Relaxed structures: Y3Al

Films of Y3Al were cut with (111) or (311) faces. Each has the bulk's composition, and bare surfaces. The in-plane lattice was held at the bulk's, and all atoms relaxed.

Y3Al (Pm-3m), relaxed in r2SCAN:
{"group": "Pm-3m", "cell": {"a": 4.784}, "sites": [["Al", "1a", 0, 0, 0], ["Y", "3c", 0, 0.5, 0.5]]}

The (111) surface of Y3Al (Pm-3m), 10.9 Å film, relaxed in r2SCAN:
16
Lattice="6.7663 0 0 -3.3832 5.8598 0 0 0 21.1646" pbc="T T F"
Y 0 1.997 6.383
Y -1.654 4.861 6.383
Y 1.654 4.861 6.383
Al 3.383 1.953 6.71
Al 0 3.907 9.114
Y 1.69 0.975 9.181
Y 5.077 0.975 9.181
Y 3.383 3.909 9.181
Y -1.69 2.931 11.984
Y 1.69 2.931 11.984
Y 0 5.857 11.984
Al 0 0 12.05
Al 3.383 1.953 14.454
Y 0 1.91 14.781
Y -1.729 4.905 14.781
Y 1.729 4.905 14.781

The (111) surface of Y3Al (Pm-3m), 10.9 Å film, relaxed in PBEsol:
16
Lattice="6.666 0 0 -3.333 5.7729 0 0 0 21.1646" pbc="T T F"
Y 0 1.969 6.484
Y -1.628 4.788 6.484
Y 1.628 4.788 6.484
Al 3.333 1.924 6.77
Al 0 3.849 9.136
Y 1.663 0.96 9.214
Y 5.003 0.96 9.214
Y 3.333 3.853 9.214
Al 0 0 12.029
Y -1.663 2.889 11.95
Y 1.663 2.889 11.95
Y 0 5.768 11.95
Al 3.333 1.924 14.394
Y 0 1.879 14.681
Y -1.705 4.833 14.681
Y 1.705 4.833 14.681

The (311) surface of Y3Al (Pm-3m), 8.5 Å film, relaxed in r2SCAN:
24
Lattice="6.7663 0 0 -3.3832 11.2207 0 0 0 20.1064" pbc="T T F"
Y 3.383 7.741 6.406
Y 1.656 2.741 6.684
Y 5.11 2.741 6.684
Al 0 8.341 6.793
Y 0 5.443 7.512
Y -1.692 10.674 7.817
Y 1.692 10.674 7.817
Al 3.383 5.083 8.022
Al 0 1.999 9.321
Y 3.383 1.95 9.354
Y -1.661 7.688 9.424
Y 1.661 7.688 9.424
Y 1.661 4.552 10.682
Y 5.105 4.552 10.682
Al 0 10.242 10.785
Y 3.383 10.291 10.752
Al 3.383 7.158 12.084
Y 1.692 1.566 12.289
Y 5.075 1.566 12.289
Y 0 6.798 12.594
Al 0 3.9 13.313
Y -1.656 9.5 13.423
Y 1.656 9.5 13.423
Y 3.383 4.5 13.7

The (311) surface of Y3Al (Pm-3m), 8.5 Å film, relaxed in PBEsol:
24
Lattice="6.666 0 0 -3.333 11.0543 0 0 0 20.1064" pbc="T T F"
Y 3.333 7.622 6.458
Y 1.65 2.642 6.685
Y 5.016 2.642 6.685
Al 0 8.168 6.836
Y 0 5.257 7.62
Y -1.659 10.505 7.872
Y 1.659 10.505 7.872
Al 3.333 4.968 8.042
Al 0 2.006 9.329
Y 3.333 1.925 9.376
Y -1.646 7.559 9.4
Y 1.646 7.559 9.4
Y 1.646 4.5 10.706
Y 5.02 4.5 10.706
Y 3.333 10.134 10.73
Al 0 10.054 10.777
Al 3.333 7.091 12.064
Y 1.659 1.554 12.234
Y 5.007 1.554 12.234
Y 0 6.802 12.487
Al 0 3.892 13.27
Y -1.65 9.418 13.421
Y 1.65 9.418 13.421
Y 3.333 4.437 13.648
